Relaxed structures: Nb6MoRu

In Nb6MoRu, one Nb atom in 24 was replaced by Ti or Ta. All runs used one cell of 32 atoms, in which the atoms and the lattice relaxed.

Nb6MoRu (Pm-3), relaxed in r2SCAN:
{"group": "Pm-3", "cell": {"a": 5.175}, "sites": [["Mo", "1a", 0, 0, 0], ["Nb", "6g", 0, 0.2515, 0.5], ["Ru", "1b", 0.5, 0.5, 0.5]]}

Nb6MoRu (Pm-3), relaxed in PBEsol:
{"group": "Pm-3", "cell": {"a": 5.133}, "sites": [["Mo", "1a", 0, 0, 0], ["Nb", "6g", 0, 0.2514, 0.5], ["Ru", "1b", 0.5, 0.5, 0.5]]}

Nb6MoRu (Pm-3), relaxed in HSE06:
{"group": "Pm-3", "cell": {"a": 5.151}, "sites": [["Mo", "1a", 0, 0, 0], ["Nb", "6g", 0, 0.2518, 0.5], ["Ru", "1b", 0.5, 0.5, 0.5]]}

Ti substituting for Nb in Nb6MoRu (Pm-3), 1 in 24, relaxed in r2SCAN:
{"group": "Imm2", "cell": {"a": 10.334, "b": 10.336, "c": 10.346}, "sites": [["Mo", "4c", 0.2481, 0, 0.2504], ["Mo", "4c", 0.2499, 0, 0.7502], ["Nb", "2a", 0, 0, 0.3771], ["Nb", "2a", 0, 0, 0.6255], ["Nb", "2a", 0, 0, 0.8751], ["Nb", "2b", 0, 0.5, 0.1248], ["Nb", "2b", 0, 0.5, 0.3755], ["Nb", "2b", 0, 0.5, 0.6238], ["Nb", "2b", 0, 0.5, 0.8768], ["Nb", "8e", 0.124, 0.2482, 0.2496], ["Nb", "8e", 0.1243, 0.2507, 0.7498], ["Nb", "8e", 0.2488, 0.1258, 0.9996], ["Nb", "8e", 0.2497, 0.1258, 0.5005], ["Ru", "4d", 0, 0.2495, 0.9999], ["Ru", "4d", 0, 0.2502, 0.4999], ["Ti", "2a", 0, 0, 0.1224]]}

Ti substituting for Nb in Nb6MoRu (Pm-3), 1 in 24, relaxed in PBEsol:
{"group": "Imm2", "cell": {"a": 10.255, "b": 10.259, "c": 10.253}, "sites": [["Mo", "4c", 0.2485, 0, 0.2504], ["Mo", "4c", 0.2498, 0, 0.7503], ["Nb", "2a", 0, 0, 0.3759], ["Nb", "2a", 0, 0, 0.6252], ["Nb", "2a", 0, 0, 0.8762], ["Nb", "2b", 0, 0.5, 0.1246], ["Nb", "2b", 0, 0.5, 0.3754], ["Nb", "2b", 0, 0.5, 0.624], ["Nb", "2b", 0, 0.5, 0.8763], ["Nb", "8e", 0.1241, 0.2487, 0.2496], ["Nb", "8e", 0.1244, 0.2503, 0.7499], ["Nb", "8e", 0.249, 0.1257, 0.9999], ["Nb", "8e", 0.2496, 0.1257, 0.5003], ["Ru", "4d", 0, 0.2497, 0], ["Ru", "4d", 0, 0.2502, 0.4998], ["Ti", "2a", 0, 0, 0.1229]]}

Ti substituting for Nb in Nb6MoRu (Pm-3), 1 in 24, relaxed in HSE06:
{"group": "Imm2", "cell": {"a": 10.277, "b": 10.286, "c": 10.313}, "sites": [["Mo", "4d", 0, 0.2476, 0.9996], ["Mo", "4d", 0, 0.25, 0.4996], ["Nb", "2a", 0, 0, 0.3766], ["Nb", "2a", 0, 0, 0.6234], ["Nb", "2a", 0, 0, 0.8712], ["Nb", "2b", 0, 0.5, 0.1275], ["Nb", "2b", 0, 0.5, 0.375], ["Nb", "2b", 0, 0.5, 0.6244], ["Nb", "2b", 0, 0.5, 0.8717], ["Nb", "8e", 0.1259, 0.2497, 0.7489], ["Nb", "8e", 0.1261, 0.2485, 0.251], ["Nb", "8e", 0.2466, 0.1238, 0.0004], ["Nb", "8e", 0.248, 0.3758, 0.0002], ["Ru", "4c", 0.2496, 0, 0.2502], ["Ru", "4c", 0.2499, 0.5, 0.25], ["Ti", "2a", 0, 0, 0.1293]]}

Ta substituting for Nb in Nb6MoRu (Pm-3), 1 in 24, relaxed in r2SCAN:
{"group": "Imm2", "cell": {"a": 10.338, "b": 10.339, "c": 10.371}, "sites": [["Mo", "4d", 0, 0.2494, 0.9998], ["Mo", "4d", 0, 0.2504, 0.5002], ["Nb", "2a", 0, 0, 0.3775], ["Nb", "2a", 0, 0, 0.6256], ["Nb", "2a", 0, 0, 0.8719], ["Nb", "2b", 0, 0.5, 0.1262], ["Nb", "2b", 0, 0.5, 0.3742], ["Nb", "2b", 0, 0.5, 0.6253], ["Nb", "2b", 0, 0.5, 0.8738], ["Nb", "8e", 0.1255, 0.2492, 0.25], ["Nb", "8e", 0.1259, 0.2502, 0.7498], ["Nb", "8e", 0.2488, 0.1241, 0.0001], ["Nb", "8e", 0.2495, 0.3756, 0.0001], ["Ru", "4c", 0.2492, 0, 0.2497], ["Ru", "4c", 0.2498, 0.5, 0.2499], ["Ta", "2a", 0, 0, 0.1264]]}

Ta substituting for Nb in Nb6MoRu (Pm-3), 1 in 24, relaxed in PBEsol:
{"group": "Imm2", "cell": {"a": 10.258, "b": 10.259, "c": 10.287}, "sites": [["Mo", "4d", 0, 0.2496, 0.9998], ["Mo", "4d", 0, 0.2504, 0.5001], ["Nb", "2a", 0, 0, 0.3773], ["Nb", "2a", 0, 0, 0.6257], ["Nb", "2a", 0, 0, 0.8722], ["Nb", "2b", 0, 0.5, 0.126], ["Nb", "2b", 0, 0.5, 0.3743], ["Nb", "2b", 0, 0.5, 0.6254], ["Nb", "2b", 0, 0.5, 0.874], ["Nb", "8e", 0.1255, 0.2494, 0.25], ["Nb", "8e", 0.1258, 0.2502, 0.7498], ["Nb", "8e", 0.2491, 0.1242, 0.0001], ["Nb", "8e", 0.2497, 0.3756, 0], ["Ru", "4c", 0.2493, 0, 0.2497], ["Ru", "4c", 0.2498, 0.5, 0.2499], ["Ta", "2a", 0, 0, 0.1263]]}

Ta substituting for Nb in Nb6MoRu (Pm-3), 1 in 24, relaxed in HSE06:
{"group": "Imm2", "cell": {"a": 10.288, "b": 10.289, "c": 10.331}, "sites": [["Mo", "4c", 0.2492, 0, 0.2504], ["Mo", "4c", 0.2494, 0.5, 0.2498], ["Nb", "2a", 0, 0, 0.3796], ["Nb", "2a", 0, 0, 0.6249], ["Nb", "2a", 0, 0, 0.8709], ["Nb", "2b", 0, 0.5, 0.1252], ["Nb", "2b", 0, 0.5, 0.3757], ["Nb", "2b", 0, 0.5, 0.623], ["Nb", "2b", 0, 0.5, 0.8768], ["Nb", "8e", 0.1239, 0.2482, 0.25], ["Nb", "8e", 0.1244, 0.2511, 0.7499], ["Nb", "8e", 0.2491, 0.1256, 0.9997], ["Nb", "8e", 0.2496, 0.3738, 0.0005], ["Ru", "4d", 0, 0.2493, 0.0001], ["Ru", "4d", 0, 0.2502, 0.5002], ["Ta", "2a", 0, 0, 0.1227]]}
